Crystal record: Sc4Ga2O (I4/mmm)

The starting structure is a calculated one from the Alexandria database (agm001075013).

Structure relaxed by r2SCAN in our DFT code. Also run on that structure: SOGGA (VASP). Relaxed separately: PBEsol (our DFT code) and the machine-learned potential SevenNet-l3i5.

Computing times, on virtual CPUs of a shared AMD EPYC server
Method | k-points | One run
r2SCAN (our DFT code) | 9×9×9 | 46 s on 1 CPU
r2SCAN (VASP) | 9×9×9 | not given
PBEsol (our DFT code) | 9×9×9 | 26 s on 1 CPU
SOGGA (VASP) | 9×9×9 | not given
r2SCAN+D3(BJ)-ATM (our DFT code) | 9×9×9 | 30 s on 1 CPU
HSE06 (VASP) | 5×5×5 | not given
SevenNet-l3i5 | n/a | under 1 s on 1 CPU
One run is the wall time to compute the 7-atom cell from scratch, at fixed geometry with those k-points, plus any analysis of its bands, orbitals and charges, which differs between methods.

SOGGA is a GGA for solids, which keeps the gradient expansion to second order. The density of states is a broadened average over interpolated bands, and can be 20% or more from the value at the Fermi level itself.

{"space_group": "I4/mmm (No. 139)", "abc_angstrom": [4.205, 4.205, 14.628], "angles": [90, 90, 90], "sites": [["O", "2a", 0, 0, 0], ["Sc", "4c", 0, 0.5, 0], ["Sc", "4e", 0, 0, 0.1686], ["Ga", "4e", 0, 0, 0.3625]]}

Property | Method and value
Formation energy (eV/atom) | r2SCAN gives −1.368, PBEsol gives −1.283, SevenNet-l3i5 gives −1.223
Volume per atom (Å³) | r2SCAN gives 18.47, PBEsol gives 17.99, SevenNet-l3i5 gives 18.85
Bulk modulus (GPa) | PBEsol gives 94, SevenNet-l3i5 gives 87
Density of states at E_F (states/eV per atom) | r2SCAN gives 0.42, PBEsol gives 0.56, SOGGA gives 0.54
Shear modulus (GPa) | PBEsol gives 52, SevenNet-l3i5 gives 26
Debye temperature from elasticity (K) | PBEsol gives 432, SevenNet-l3i5 gives 313
Highest phonon at Γ (cm⁻¹) | PBEsol gives 571, SevenNet-l3i5 gives 468

It has no band gap in r2SCAN, and the states at the Fermi level are mainly Sc d.

At 0 K, PBEsol finds no imaginary vibration at the zone centre, though SevenNet-l3i5 finds it unstable, with imaginary vibration at the zone centre (down to 95i cm⁻¹).